Relaxed structures: Hf3GeO8

In Hf3GeO8, one Hf atom in 6 (site 1 of 2) was replaced by Y or Zr. All runs used one cell of 24 atoms, in which the atoms and the lattice relaxed.

Hf3GeO8 (P2/m), relaxed in r2SCAN+rVV10:
{"group": "P2/m", "cell": {"a": 4.709, "b": 3.148, "c": 9.45, "beta": 90.94}, "sites": [["Ge", "1e", 0.5, 0.5, 0], ["Hf", "1h", 0.5, 0.5, 0.5], ["Hf", "2m", 0.0038, 0, 0.7625], ["O", "2m", 0.3002, 0, 0.5994], ["O", "2m", 0.317, 0, 0.09], ["O", "2n", 0.1916, 0.5, 0.3386], ["O", "2n", 0.218, 0.5, 0.8622]]}

Y substituting for Hf (site 1 of 2) in Hf3GeO8 (P2/m), 1 in 6, spin-polarized, relaxed in HSE06:
24
Lattice="-4.7344 -3.2005 -0.0908 4.7344 -3.2005 0.0908 0.181 3.2005 9.5999" pbc="T T T"
Ge -2.288 -4.734 0.048
Ge -2.288 -1.667 0.048
O -1.406 -3.2 0.821
O 3.197 -3.2 1.03
O 1.053 -4.828 1.309
O 1.053 -1.573 1.309
Hf 0.147 -3.2 2.334
Hf 0.016 0 2.315
O -0.829 -1.634 3.195
O 3.905 -1.566 3.286
O 1.522 -3.2 3.813
O 1.481 0 3.84
Hf -2.309 -1.623 4.749
Hf 2.425 -1.577 4.839
O -1.37 0 5.544
O -1.33 -3.2 5.693
O 1.042 -1.65 6.343
O -3.693 -1.55 6.252
Hf 0.197 -3.2 7.311
Y -0.109 0 7.269
O -0.927 -1.77 8.319
O -0.927 1.77 8.319
O -2.956 0 8.667
O 1.651 0 8.857

Y substituting for Hf (site 1 of 2) in Hf3GeO8 (P2/m), 1 in 6, spin-polarized, relaxed in PBEsol (doubtful):
24
Lattice="-4.7512 -3.1821 -0.0589 4.7512 -3.1821 0.0589 0.1178 3.1821 9.5516" pbc="T T T"
Ge 2.379 -4.755 0.058
Ge 2.379 -1.609 0.058
O -1.44 -3.182 0.79
O 3.218 -3.182 1.022
O 1.056 -4.854 1.351
O 1.056 -1.51 1.351
Hf 0.108 -3.182 2.227
Hf 0.005 0 2.367
O -0.861 -1.658 3.194
O 3.89 -1.524 3.253
O 1.512 -3.182 3.758
O 1.448 0 3.856
Hf -2.333 -1.588 4.736
Hf 2.418 -1.594 4.795
O -1.361 0 5.553
O -1.367 -3.182 5.681
O -3.723 -1.521 6.226
O 1.028 -1.661 6.285
Hf 0.091 -3.182 7.224
Y -0.005 0 7.309
O -0.97 -1.741 8.267
O -0.97 1.741 8.267
O -3.096 0 8.623
O 1.585 0 8.874

Y substituting for Hf (site 1 of 2) in Hf3GeO8 (P2/m), 1 in 6, spin-polarized, relaxed in r2SCAN:
24
Lattice="-4.7294 -3.1983 -0.0843 4.7294 -3.1983 0.0843 0.1678 3.1983 9.5995" pbc="T T T"
Ge -2.299 -4.744 0.042
Ge -2.299 -1.652 0.042
O -1.4 -3.198 0.808
O 3.185 -3.198 1.04
O 1.044 -4.836 1.31
O 1.044 -1.56 1.31
Hf 0.14 -3.198 2.323
Hf 0.005 0 2.328
O -0.842 -1.64 3.194
O 3.888 -1.558 3.279
O 1.511 -3.198 3.812
O 1.469 0 3.844
Hf -2.309 -1.622 4.753
Hf 2.42 -1.577 4.837
O -1.36 0 5.544
O -1.316 -3.198 5.688
O -3.683 -1.56 6.263
O 1.047 -1.638 6.347
Hf 0.193 -3.198 7.293
Y -0.124 0 7.298
O -0.938 -1.788 8.319
O -0.938 1.788 8.319
O -2.959 0 8.65
O 1.635 0 8.869

Y substituting for Hf (site 1 of 2) in Hf3GeO8 (P2/m), 1 in 6, spin-polarized, relaxed in r2SCAN+rVV10:
24
Lattice="-4.7083 -3.1941 -0.0832 4.7083 -3.1941 0.0832 0.1651 3.1941 9.5739" pbc="T T T"
Ge -2.291 -4.742 0.04
Ge -2.291 -1.647 0.04
O -1.388 -3.194 0.801
O 3.151 -3.194 1.048
O 1.03 -4.841 1.299
O 1.03 -1.547 1.299
Hf 0.146 -3.194 2.307
Hf -0.003 0 2.329
O -0.844 -1.646 3.184
O 3.865 -1.548 3.267
O 1.504 -3.194 3.804
O 1.456 0 3.834
Hf -2.299 -1.621 4.742
Hf 2.41 -1.573 4.825
O -1.347 0 5.526
O -1.295 -3.194 5.669
O -3.662 -1.573 6.254
O 1.047 -1.621 6.337
Hf 0.198 -3.194 7.262
Y -0.144 0 7.299
O -0.928 -1.799 8.303
O -0.928 1.799 8.303
O -2.928 0 8.611
O 1.621 0 8.845

Zr substituting for Hf (site 1 of 2) in Hf3GeO8 (P2/m), 1 in 6, relaxed in HSE06:
24
Lattice="-4.7227 -3.1579 -0.0411 4.7227 -3.1579 0.0411 0.082 3.1579 9.4754" pbc="T T T"
Ge -2.361 -4.736 -0.017
Ge -2.361 -1.58 -0.017
O -1.487 -3.158 0.833
O 3.23 -3.158 0.883
O 1.043 -4.74 1.316
O 1.043 -1.576 1.316
Hf 0.043 -3.158 2.246
Hf 0.037 0 2.251
O -0.867 -1.582 3.199
O 3.856 -1.576 3.24
O 1.462 -3.158 3.8
O 1.457 0 3.807
Hf -2.32 -1.579 4.714
Hf 2.403 -1.579 4.755
O -1.382 -3.158 5.671
O -1.38 0 5.66
O -3.774 -1.572 6.232
O 0.949 -1.586 6.273
Hf 0.041 -3.158 7.229
Zr 0.048 0 7.226
O -0.963 -1.586 8.163
O -0.963 1.586 8.163
O -3.149 0 8.6
O 1.573 0 8.648

Zr substituting for Hf (site 1 of 2) in Hf3GeO8 (P2/m), 1 in 6, relaxed in PBEsol:
24
Lattice="-4.7272 -3.1507 -0.0378 4.7272 -3.1507 0.0378 0.0755 3.1507 9.4746" pbc="T T T"
Ge -2.363 -1.577 -0.014
Ge 2.364 -1.574 0.023
O -1.488 -3.151 0.845
O 3.23 -3.151 0.897
O 1.03 -4.732 1.321
O 1.03 -1.569 1.321
Hf 0.04 -3.151 2.254
Hf 0.029 0 2.263
O -0.878 -1.581 3.204
O 3.849 -1.57 3.242
O 1.455 -3.151 3.801
O 1.447 0 3.811
Hf -2.325 -1.576 4.714
Hf 2.402 -1.575 4.752
O -1.38 -3.151 5.666
O -1.378 0 5.653
O -3.772 -1.566 6.228
O 0.956 -1.585 6.266
Hf 0.041 -3.151 7.218
Zr 0.045 0 7.216
O -0.958 -1.586 8.158
O -0.958 1.586 8.158
O -3.156 0 8.588
O 1.568 0 8.638

Zr substituting for Hf (site 1 of 2) in Hf3GeO8 (P2/m), 1 in 6, relaxed in r2SCAN:
24
Lattice="-4.7267 -3.1576 -0.0404 4.7267 -3.1576 0.0404 0.0807 3.1576 9.4821" pbc="T T T"
Ge -2.363 -1.58 -0.015
Ge 2.364 -1.578 0.026
O -1.486 -3.158 0.837
O 3.231 -3.158 0.893
O 1.041 -4.743 1.317
O 1.041 -1.572 1.317
Hf 0.044 -3.158 2.249
Hf 0.032 0 2.258
O -0.873 -1.585 3.202
O 3.853 -1.573 3.243
O 1.459 -3.158 3.8
O 1.451 0 3.811
Hf -2.322 -1.579 4.715
Hf 2.404 -1.578 4.756
O -1.379 -3.158 5.672
O -1.378 0 5.658
O -3.77 -1.568 6.233
O 0.957 -1.589 6.274
Hf 0.043 -3.158 7.229
Zr 0.046 0 7.23
O -0.964 -1.593 8.171
O -0.964 1.593 8.171
O -3.151 0 8.6
O 1.572 0 8.655

Zr substituting for Hf (site 1 of 2) in Hf3GeO8 (P2/m), 1 in 6, relaxed in r2SCAN+rVV10:
24
Lattice="-4.7135 -3.1535 -0.04 4.7135 -3.1535 0.04 0.0799 3.1535 9.4578" pbc="T T T"
Ge -2.356 -1.578 -0.015
Ge 2.357 -1.576 0.026
O -1.481 -3.154 0.834
O 3.22 -3.154 0.892
O 1.038 -4.738 1.314
O 1.038 -1.569 1.314
Hf 0.044 -3.154 2.242
Hf 0.031 0 2.253
O -0.874 -1.583 3.193
O 3.839 -1.57 3.233
O 1.452 -3.154 3.791
O 1.443 0 3.803
Hf -2.316 -1.577 4.703
Hf 2.397 -1.576 4.743
O -1.371 0 5.643
O -1.372 -3.154 5.657
O -3.756 -1.567 6.218
O 0.957 -1.587 6.258
Hf 0.044 -3.154 7.21
Zr 0.045 0 7.212
O -0.963 -1.592 8.15
O -0.963 1.592 8.15
O -3.142 0 8.577
O 1.566 0 8.634
